Tetragonal Rb2NiIBr4 from first principles

Rb2NiIBr4 was built from Cs2NiBr5 (I4mm) by replacing Cs by Rb, then replacing 20% of the Br by I in an ordered pattern.

How was it computed?
The geometry is from r2SCAN (our DFT code, 500 eV cutoff) under symmetry constraints. Values from the hybrid HSE06 (our DFT code) and PBEsol (our DFT code) follow a separate relaxation.

Computing times, on virtual CPUs of a shared AMD EPYC server
Method | k-points | One run
r2SCAN (our DFT code) | 7×7×7 | 2.6 min on 2 CPUs
PBEsol (our DFT code) | 7×7×7 | 2.7 min on 1 CPU
r2SCAN (our DFT code, second run) | 7×7×7 | 2.7 min on 1 CPU
HSE12 (our DFT code) | 7×7×7 | 1.8 min on 16 CPUs
HSE06 (our DFT code) | 7×7×7 | 91 s on 16 CPUs
HSE06 (VASP) | 6×6×6 | not given
PBEsol+DMFT (w2dynamics) | 6×6×6 | not given
One run is the wall time to compute the 8-atom cell from scratch, at fixed geometry with those k-points, plus any analysis of its bands, orbitals and charges, which differs between methods. HSE06 (VASP) takes its exact exchange from every second k-point along each axis. DMFT's k-points and times are for primitive cells, which can have fewer atoms, and one run covers its bands and all the iterations of its loop.

Spin-orbit coupling is left out of the properties listed below, though the crystal holds I. The formation energy's elemental references include the Br2 molecule and the I2 molecule. Bulk Rb2NiIBr4 was computed with parallel spins. At its relaxed geometry under PBEsol, the lower of two antiparallel starts ends within 15 meV per magnetic atom, so the true order is left open. That test may not hold for r2SCAN, which finds much larger moments.

What does the calculation predict?
Property | Method and value
Band gap (eV) | r2SCAN gives 0.43, HSE06 gives 0.40, PBEsol gives 0.12
Formation energy (eV/atom) | r2SCAN gives −1.309, HSE06 gives −1.237, PBEsol gives −1.145
Spin moment per atom (μB) | r2SCAN gives 0.12, HSE06 gives 0.12, PBEsol gives 0.12
Volume per atom (Å³) | r2SCAN gives 36.17, HSE06 gives 37.21, PBEsol gives 33.93

In r2SCAN the valence edge is mainly I p and Br p. Dynamical mean-field theory (PBEsol+DMFT in w2dynamics; U = 8.9 eV and J = 0.93 eV on Ni d; a static U of 3 eV on Br p and 3 eV on I p) describes the paramagnet at 600 K. Such results depend on U and J, and some true Mott insulators stay metals. The paramagnet is a metal whose quasiparticles are damped, so its mass enhancement is rough. It has a mass enhancement of 3.7 and unscreened d moments of up to 1.1 μB.

What is known of its stability?
At 0 K, r2SCAN finds no imaginary vibration at the zone centre.

Where are the atoms?
The crystal is tetragonal (I4mm). Its primitive cell in POSCAR format:
Rb2NiIBr4
1.0
-3.9313 3.9313 4.681
3.9313 -3.9313 4.681
3.9313 3.9313 -4.681
Ni I Br Rb
1 1 4 2
Direct
0.7762 0.7762 0
0.0579 0.0579 0
0.9543 0.5283 0
0.9543 0.9543 0.4259
0.5283 0.9543 0
0.5283 0.5283 0.5741
0.4939 0.9939 0.5
0.9939 0.4939 0.5